Relaxed structures: Cr3Si

In Cr3Si, one Cr atom in 24 was replaced by Cu, Sn or Sb. All runs used one cell of 32 atoms, in which the atoms and the lattice relaxed.

Cr3Si (Pm-3n), relaxed in r2SCAN+SOC (our DFT code):
{"group": "Pm-3n", "cell": {"a": 4.48}, "sites": [["Cr", "6d", 0, 0.25, 0.5], ["Si", "2a", 0, 0, 0]]}

Cr3Si (Pm-3n), relaxed in TM (VASP):
{"group": "Pm-3n", "cell": {"a": 4.467}, "sites": [["Cr", "6d", 0, 0.25, 0.5], ["Si", "2a", 0, 0, 0]]}

Cu substituting for Cr in Cr3Si (Pm-3n), 1 in 24, relaxed in r2SCAN (our DFT code):
{"group": "I-4m2", "cell": {"a": 8.954, "c": 9.008}, "sites": [["Cr", "2a", 0, 0, 0], ["Cr", "2b", 0, 0, 0.5], ["Cr", "2c", 0, 0.5, 0.25], ["Cr", "4e", 0, 0, 0.2497], ["Cr", "4f", 0, 0.5, 0.0098], ["Cr", "16j", 0.1249, 0.2494, 0.1243], ["Cr", "16j", 0.1256, 0.2489, 0.6231], ["Cu", "2d", 0, 0.5, 0.75], ["Si", "8i", 0, 0.2492, 0.3732], ["Si", "8i", 0, 0.2527, 0.8738]]}

Cu substituting for Cr in Cr3Si (Pm-3n), 1 in 24, relaxed in PBEsol (our DFT code):
{"group": "I-4m2", "cell": {"a": 8.924, "c": 8.981}, "sites": [["Cr", "2a", 0, 0, 0], ["Cr", "2b", 0, 0, 0.5], ["Cr", "2c", 0, 0.5, 0.25], ["Cr", "4e", 0, 0, 0.2497], ["Cr", "4f", 0, 0.5, 0.01], ["Cr", "16j", 0.125, 0.2494, 0.1244], ["Cr", "16j", 0.1253, 0.2489, 0.623], ["Cu", "2d", 0, 0.5, 0.75], ["Si", "8i", 0, 0.2492, 0.3732], ["Si", "8i", 0, 0.2529, 0.8741]]}

Cu substituting for Cr in Cr3Si (Pm-3n), 1 in 24, relaxed in r2SCAN+SOC (our DFT code):
{"group": "I-4m2", "cell": {"a": 8.954, "c": 9.008}, "sites": [["Cr", "2a", 0, 0, 0], ["Cr", "2b", 0, 0, 0.5], ["Cr", "2c", 0, 0.5, 0.25], ["Cr", "4e", 0, 0, 0.2497], ["Cr", "4f", 0, 0.5, 0.0098], ["Cr", "16j", 0.125, 0.2494, 0.1243], ["Cr", "16j", 0.1256, 0.249, 0.6232], ["Cu", "2d", 0, 0.5, 0.75], ["Si", "8i", 0, 0.2492, 0.3732], ["Si", "8i", 0, 0.2527, 0.8738]]}

Cu substituting for Cr in Cr3Si (Pm-3n), 1 in 24, relaxed in TM (VASP):
{"group": "I-4m2", "cell": {"a": 8.926, "c": 8.982}, "sites": [["Cr", "2a", 0, 0, 0], ["Cr", "2b", 0, 0, 0.5], ["Cr", "2c", 0, 0.5, 0.25], ["Cr", "4e", 0, 0, 0.2496], ["Cr", "4f", 0, 0.5, 0.0103], ["Cr", "16j", 0.125, 0.2494, 0.1244], ["Cr", "16j", 0.1255, 0.249, 0.6232], ["Cu", "2d", 0, 0.5, 0.75], ["Si", "8i", 0, 0.2491, 0.3733], ["Si", "8i", 0, 0.2528, 0.874]]}

Cu substituting for Cr in Cr3Si (Pm-3n), 1 in 24, relaxed in HSE06 (our DFT code):
{"group": "I-4m2", "cell": {"a": 8.895, "c": 8.951}, "sites": [["Cr", "2a", 0, 0, 0], ["Cr", "2b", 0, 0, 0.5], ["Cr", "2c", 0, 0.5, 0.25], ["Cr", "4e", 0, 0, 0.2496], ["Cr", "4f", 0, 0.5, 0.0107], ["Cr", "16j", 0.1245, 0.2497, 0.124], ["Cr", "16j", 0.1262, 0.2489, 0.6231], ["Cu", "2d", 0, 0.5, 0.75], ["Si", "8i", 0, 0.249, 0.3732], ["Si", "8i", 0, 0.2522, 0.8729]]}

Sn substituting for Cr in Cr3Si (Pm-3n), 1 in 24, relaxed in r2SCAN (our DFT code):
{"group": "I-4m2", "cell": {"a": 9.034, "c": 9.076}, "sites": [["Cr", "2a", 0, 0, 0], ["Cr", "2b", 0, 0, 0.5], ["Cr", "2c", 0, 0.5, 0.25], ["Cr", "4e", 0, 0, 0.2523], ["Cr", "4f", 0, 0.5, 0.0155], ["Cr", "16j", 0.1256, 0.251, 0.1265], ["Cr", "16j", 0.127, 0.2478, 0.6235], ["Si", "8i", 0, 0.2401, 0.8811], ["Si", "8i", 0, 0.2485, 0.3746], ["Sn", "2d", 0, 0.5, 0.75]]}

Sn substituting for Cr in Cr3Si (Pm-3n), 1 in 24, relaxed in PBEsol (our DFT code):
{"group": "I-4m2", "cell": {"a": 9.004, "c": 9.05}, "sites": [["Cr", "2a", 0, 0, 0], ["Cr", "2b", 0, 0, 0.5], ["Cr", "2c", 0, 0.5, 0.25], ["Cr", "4e", 0, 0, 0.2525], ["Cr", "4f", 0, 0.5, 0.0156], ["Cr", "16j", 0.1255, 0.251, 0.1265], ["Cr", "16j", 0.1269, 0.2477, 0.6234], ["Si", "8i", 0, 0.24, 0.8812], ["Si", "8i", 0, 0.2486, 0.3747], ["Sn", "2d", 0, 0.5, 0.75]]}

Sn substituting for Cr in Cr3Si (Pm-3n), 1 in 24, relaxed in r2SCAN+SOC (our DFT code):
{"group": "I-4m2", "cell": {"a": 9.034, "c": 9.076}, "sites": [["Cr", "2a", 0, 0, 0], ["Cr", "2b", 0, 0, 0.5], ["Cr", "2c", 0, 0.5, 0.25], ["Cr", "4e", 0, 0, 0.2524], ["Cr", "4f", 0, 0.5, 0.0155], ["Cr", "16j", 0.1256, 0.251, 0.1265], ["Cr", "16j", 0.127, 0.2478, 0.6235], ["Si", "8i", 0, 0.2401, 0.8811], ["Si", "8i", 0, 0.2484, 0.3746], ["Sn", "2d", 0, 0.5, 0.75]]}

Sn substituting for Cr in Cr3Si (Pm-3n), 1 in 24, relaxed in TM (VASP):
{"group": "I-4m2", "cell": {"a": 9.007, "c": 9.049}, "sites": [["Cr", "2a", 0, 0, 0], ["Cr", "2b", 0, 0, 0.5], ["Cr", "2c", 0, 0.5, 0.25], ["Cr", "4e", 0, 0, 0.2524], ["Cr", "4f", 0, 0.5, 0.0165], ["Cr", "16j", 0.1256, 0.251, 0.1265], ["Cr", "16j", 0.1271, 0.2479, 0.6235], ["Si", "8i", 0, 0.2404, 0.881], ["Si", "8i", 0, 0.2483, 0.3747], ["Sn", "2d", 0, 0.5, 0.75]]}

Sn substituting for Cr in Cr3Si (Pm-3n), 1 in 24, relaxed in HSE06 (our DFT code):
{"group": "I-4m2", "cell": {"a": 8.976, "c": 9.012}, "sites": [["Cr", "2a", 0, 0, 0], ["Cr", "2b", 0, 0, 0.5], ["Cr", "2c", 0, 0.5, 0.25], ["Cr", "4e", 0, 0, 0.2525], ["Cr", "4f", 0, 0.5, 0.0164], ["Cr", "16j", 0.1257, 0.2516, 0.1268], ["Cr", "16j", 0.1272, 0.2482, 0.6236], ["Si", "8i", 0, 0.2392, 0.8816], ["Si", "8i", 0, 0.2475, 0.3745], ["Sn", "2d", 0, 0.5, 0.75]]}

Sb substituting for Cr in Cr3Si (Pm-3n), 1 in 24, relaxed in r2SCAN (our DFT code):
{"group": "I-4m2", "cell": {"a": 9.043, "c": 9.058}, "sites": [["Cr", "2a", 0, 0, 0], ["Cr", "2b", 0, 0, 0.5], ["Cr", "2c", 0, 0.5, 0.25], ["Cr", "4e", 0, 0, 0.2527], ["Cr", "4f", 0, 0.5, 0.0131], ["Cr", "16j", 0.1255, 0.2512, 0.1268], ["Cr", "16j", 0.1271, 0.2479, 0.6241], ["Sb", "2d", 0, 0.5, 0.75], ["Si", "8i", 0, 0.2384, 0.8818], ["Si", "8i", 0, 0.2489, 0.3753]]}

Sb substituting for Cr in Cr3Si (Pm-3n), 1 in 24, relaxed in PBEsol (our DFT code):
{"group": "I-4m2", "cell": {"a": 9.016, "c": 9.029}, "sites": [["Cr", "2a", 0, 0, 0], ["Cr", "2b", 0, 0, 0.5], ["Cr", "2c", 0, 0.5, 0.25], ["Cr", "4e", 0, 0, 0.2529], ["Cr", "4f", 0, 0.5, 0.0131], ["Cr", "16j", 0.1254, 0.2511, 0.1268], ["Cr", "16j", 0.127, 0.2476, 0.624], ["Sb", "2d", 0, 0.5, 0.75], ["Si", "8i", 0, 0.2384, 0.8819], ["Si", "8i", 0, 0.2492, 0.3755]]}

Sb substituting for Cr in Cr3Si (Pm-3n), 1 in 24, relaxed in r2SCAN+SOC (our DFT code):
{"group": "I-4m2", "cell": {"a": 9.043, "c": 9.057}, "sites": [["Cr", "2a", 0, 0, 0], ["Cr", "2b", 0, 0, 0.5], ["Cr", "2c", 0, 0.5, 0.25], ["Cr", "4e", 0, 0, 0.2528], ["Cr", "4f", 0, 0.5, 0.013], ["Cr", "16j", 0.1256, 0.2513, 0.1268], ["Cr", "16j", 0.1271, 0.248, 0.6241], ["Sb", "2d", 0, 0.5, 0.75], ["Si", "8i", 0, 0.2384, 0.8818], ["Si", "8i", 0, 0.2489, 0.3753]]}

Sb substituting for Cr in Cr3Si (Pm-3n), 1 in 24, relaxed in TM (VASP):
{"group": "I-4m2", "cell": {"a": 9.016, "c": 9.028}, "sites": [["Cr", "2a", 0, 0, 0], ["Cr", "2b", 0, 0, 0.5], ["Cr", "2c", 0, 0.5, 0.25], ["Cr", "4e", 0, 0, 0.2528], ["Cr", "4f", 0, 0.5, 0.0136], ["Cr", "16j", 0.1255, 0.2512, 0.1268], ["Cr", "16j", 0.1272, 0.2481, 0.6242], ["Sb", "2d", 0, 0.5, 0.75], ["Si", "8i", 0, 0.2388, 0.8816], ["Si", "8i", 0, 0.2488, 0.3754]]}

Sb substituting for Cr in Cr3Si (Pm-3n), 1 in 24, relaxed in HSE06 (our DFT code):
{"group": "I-4m2", "cell": {"a": 8.982, "c": 8.995}, "sites": [["Cr", "2a", 0, 0, 0], ["Cr", "2b", 0, 0, 0.5], ["Cr", "2c", 0, 0.5, 0.25], ["Cr", "4e", 0, 0, 0.2529], ["Cr", "4f", 0, 0.5, 0.0139], ["Cr", "16j", 0.1258, 0.252, 0.1271], ["Cr", "16j", 0.1272, 0.2492, 0.6242], ["Sb", "2d", 0, 0.5, 0.75], ["Si", "8i", 0, 0.2372, 0.8824], ["Si", "8i", 0, 0.2476, 0.3752]]}
